Relaxed structures: GaAlNP

Hydrostatic pressure was applied to GaAlNP. The atoms and the lattice relaxed at each pressure.

GaAlNP (R3m), at 2 GPa, relaxed in PBE (VASP):
{"group": "R3m", "cell": {"a": 3.523, "c": 17.459}, "sites": [["Al", "3a", 0, 0, 0.9854], ["Ga", "3a", 0, 0, 0.5105], ["N", "3a", 0, 0, 0.8775], ["P", "3a", 0, 0, 0.3765]]}

GaAlNP (R3m), at 4 GPa, relaxed in PBE (VASP):
{"group": "R3m", "cell": {"a": 3.499, "c": 17.386}, "sites": [["Al", "3a", 0, 0, 0.9853], ["Ga", "3a", 0, 0, 0.5106], ["N", "3a", 0, 0, 0.8773], ["P", "3a", 0, 0, 0.3768]]}

GaAlNP (R3m), at 6 GPa, relaxed in PBE (VASP):
{"group": "R3m", "cell": {"a": 3.477, "c": 17.318}, "sites": [["Al", "3a", 0, 0, 0.0148], ["Ga", "3a", 0, 0, 0.4894], ["N", "3a", 0, 0, 0.1229], ["P", "3a", 0, 0, 0.6229]]}

GaAlNP (R3m), at 8 GPa, relaxed in PBE (VASP):
{"group": "R3m", "cell": {"a": 3.457, "c": 17.255}, "sites": [["Al", "3a", 0, 0, 0.9851], ["Ga", "3a", 0, 0, 0.5107], ["N", "3a", 0, 0, 0.8769], ["P", "3a", 0, 0, 0.3773]]}
